Relaxed structures: SrPd2Al

Films of SrPd2Al with (010) faces were cut to different thicknesses. Each has the bulk's composition, and bare surfaces. Indices refer to the conventional cell of the ordered crystal (Pmmn). The in-plane lattice was held at the bulk's, and all atoms relaxed.

SrPd2Al (Pmmn), relaxed in PBEsol (Quantum ESPRESSO):
{"group": "Pmmn", "origin": 2, "cell": {"a": 4.278, "b": 6.872, "c": 5.86}, "sites": [["Al", "2b", 0.25, 0.75, 0.3764], ["Pd", "4e", 0.25, 0.0519, 0.6363], ["Sr", "2a", 0.25, 0.25, 0.1411]]}

SrPd2Al (Pmmn), relaxed in LDA (SIESTA):
{"group": "Pmmn", "origin": 2, "cell": {"a": 4.248, "b": 6.805, "c": 5.743}, "sites": [["Al", "2b", 0.25, 0.75, 0.3727], ["Pd", "4e", 0.25, 0.0513, 0.6386], ["Sr", "2a", 0.25, 0.25, 0.1428]]}

The (010) surface of SrPd2Al (Pmmn), 3.4 Å film, relaxed in r2SCAN (VASP):
4
Lattice="5.9573 0 0 0 4.2981 0 0 0 15.7184" pbc="T T F"
Pd 3.772 2.149 6.531
Al 3.772 0 7.859
Sr 0.794 2.149 7.859
Pd 3.772 2.149 9.187

The (010) surface of SrPd2Al (Pmmn), 3.4 Å film, relaxed in PBEsol (Quantum ESPRESSO):
4
Lattice="5.8605 0 0 0 4.2778 0 0 0 15.7184" pbc="T T F"
Pd 3.711 2.139 6.537
Al 3.711 0 7.859
Sr 0.781 2.139 7.859
Pd 3.711 2.139 9.181

The (010) surface of SrPd2Al (Pmmn), 3.4 Å film, relaxed in LDA (SIESTA):
4
Lattice="5.7434 0 0 0 4.2477 0 0 0 15.7184" pbc="T T F"
Pd 3.637 2.124 6.554
Al 3.637 0 7.859
Sr 0.765 2.124 7.859
Pd 3.637 2.124 9.165

The (010) surface of SrPd2Al (Pmmn), 6.9 Å film, relaxed in r2SCAN (VASP):
8
Lattice="5.9573 0 0 0 4.2981 0 0 0 19.1571" pbc="T T F"
Pd 3.941 2.149 6.616
Sr 0.886 2.149 7.849
Al 3.744 0 7.897
Pd 3.812 2.149 9.288
Pd 2.145 0 9.869
Sr 5.072 0 11.308
Al 2.213 2.149 11.26
Pd 2.016 0 12.541

The (010) surface of SrPd2Al (Pmmn), 6.9 Å film, relaxed in PBEsol (Quantum ESPRESSO):
8
Lattice="5.8605 0 0 0 4.2778 0 0 0 19.1571" pbc="T T F"
Pd 3.9 2.139 6.639
Al 3.713 0 7.909
Sr 0.893 2.139 7.853
Pd 3.772 2.139 9.305
Pd 2.088 0 9.852
Al 2.147 2.139 11.248
Sr 4.968 0 11.304
Pd 1.961 0 12.518

The (010) surface of SrPd2Al (Pmmn), 6.9 Å film, relaxed in LDA (SIESTA):
8
Lattice="5.7434 0 0 0 4.2477 0 0 0 19.1571" pbc="T T F"
Pd 3.82 2.124 6.668
Al 3.65 0 7.913
Sr 0.879 2.124 7.88
Pd 3.712 2.124 9.317
Pd 2.031 0 9.84
Al 2.093 2.124 11.244
Sr 4.864 0 11.277
Pd 1.923 0 12.49

The (010) surface of SrPd2Al (Pmmn), 10.3 Å film, relaxed in r2SCAN (VASP):
12
Lattice="5.9573 0 0 0 4.2981 0 0 0 22.5958" pbc="T T F"
Pd 3.889 2.149 6.555
Al 3.687 0 7.842
Sr 0.84 2.149 7.838
Pd 3.743 2.149 9.216
Pd 2.124 0 9.913
Sr 5.102 0 11.298
Al 2.272 2.149 11.298
Pd 2.124 0 12.682
Pd 3.743 2.149 13.38
Al 3.687 0 14.754
Sr 0.84 2.149 14.758
Pd 3.889 2.149 16.041

The (010) surface of SrPd2Al (Pmmn), 10.3 Å film, relaxed in PBEsol (Quantum ESPRESSO):
12
Lattice="5.8605 0 0 0 4.2778 0 0 0 22.5958" pbc="T T F"
Pd 3.831 2.139 6.588
Al 3.644 0 7.866
Sr 0.832 2.139 7.865
Pd 3.696 2.139 9.244
Pd 2.071 0 9.916
Sr 5.002 0 11.298
Al 2.204 2.139 11.298
Pd 2.071 0 12.68
Pd 3.696 2.139 13.352
Al 3.644 0 14.729
Sr 0.832 2.139 14.731
Pd 3.831 2.139 16.007

The (010) surface of SrPd2Al (Pmmn), 10.3 Å film, relaxed in LDA (SIESTA):
12
Lattice="5.7434 0 0 0 4.2477 0 0 0 22.5958" pbc="T T F"
Pd 3.755 2.124 6.632
Al 3.589 0 7.887
Sr 0.818 2.124 7.911
Pd 3.634 2.124 9.269
Pd 2.018 0 9.923
Sr 4.888 0 11.298
Al 2.136 2.124 11.298
Pd 2.018 0 12.673
Pd 3.634 2.124 13.327
Al 3.589 0 14.709
Sr 0.818 2.124 14.685
Pd 3.755 2.124 15.964

The (010) surface of SrPd2Al (Pmmn), 13.8 Å film, relaxed in r2SCAN (VASP):
16
Lattice="5.9573 0 0 0 4.2981 0 0 0 26.0345" pbc="T T F"
Pd 3.848 2.149 6.581
Al 3.679 0 7.875
Sr 0.824 2.149 7.854
Pd 3.744 2.149 9.238
Pd 2.105 0 9.902
Sr 5.109 0 11.292
Al 2.239 2.149 11.281
Pd 2.175 0 12.647
Pd 3.782 2.149 13.387
Sr 0.848 2.149 14.742
Al 3.718 0 14.753
Pd 3.853 2.149 16.132
Pd 2.213 0 16.797
Sr 5.134 0 18.181
Al 2.279 2.149 18.16
Pd 2.11 0 19.453

The (010) surface of SrPd2Al (Pmmn), 13.8 Å film, relaxed in PBEsol (Quantum ESPRESSO):
16
Lattice="5.8605 0 0 0 4.2778 0 0 0 26.0345" pbc="T T F"
Pd 3.802 2.139 6.629
Al 3.645 0 7.911
Sr 0.829 2.139 7.893
Pd 3.705 2.139 9.281
Pd 2.061 0 9.919
Sr 5.02 0 11.308
Al 2.181 2.139 11.298
Pd 2.125 0 12.66
Pd 3.735 2.139 13.374
Al 3.679 0 14.737
Sr 0.841 2.139 14.726
Pd 3.799 2.139 16.115
Pd 2.155 0 16.754
Sr 5.032 0 18.142
Al 2.215 2.139 18.123
Pd 2.058 0 19.405

The (010) surface of SrPd2Al (Pmmn), 13.8 Å film, relaxed in LDA (SIESTA):
16
Lattice="5.7434 0 0 0 4.2477 0 0 0 26.0345" pbc="T T F"
Pd 3.763 2.124 6.679
Al 3.61 0 7.934
Sr 0.839 2.124 7.942
Pd 3.662 2.124 9.313
Pd 2.028 0 9.933
Sr 4.915 0 11.328
Al 2.13 2.124 11.307
Pd 2.078 0 12.656
Pd 3.666 2.124 13.378
Al 3.614 0 14.728
Sr 0.828 2.124 14.707
Pd 3.716 2.124 16.101
Pd 2.082 0 16.721
Sr 4.905 0 18.092
Al 2.134 2.124 18.101
Pd 1.98 0 19.356
